Relaxed structures: Nb2WMo6

In Nb2WMo6, every W atom was replaced by Co or Ta. Each began in the structure of Nb2WMo6, and the atoms and the lattice relaxed within its symmetry.

Nb2TaMo6 (C2/m), relaxed in PBEsol (VASP):
{"group": "C2/m", "cell": {"a": 13.071, "b": 4.476, "c": 5.273, "beta": 111.19}, "sites": [["Mo", "4i", 0.0559, 0.5, 0.7768], ["Mo", "4i", 0.1664, 0.5, 0.3286], ["Mo", "4i", 0.2234, 0, 0.1163], ["Nb", "4i", 0.1135, 0, 0.563], ["Ta", "2a", 0, 0, 0]]}
